Relaxed structures: Na2NiVO4

In Na2NiVO4, every Ni atom was replaced by Fe or Pt. Each began in the structure of Na2NiVO4, and the atoms and the lattice relaxed within its symmetry.

Na2PtVO4 (C2/m), held on the lattice of Na2NiVO4, spin-polarized, relaxed in PBE (VASP):
{"group": "C2/m", "cell": {"a": 10.814, "b": 3.046, "c": 5.179, "beta": 99.51}, "sites": [["Na", "4i", 0.2377, 0.5, 0.7448], ["O", "4i", 0.0992, 0, 0.8726], ["O", "4i", 0.1164, 0.5, 0.3142], ["Pt", "2c", 0, 0, 0.5], ["V", "2b", 0, 0.5, 0]]}
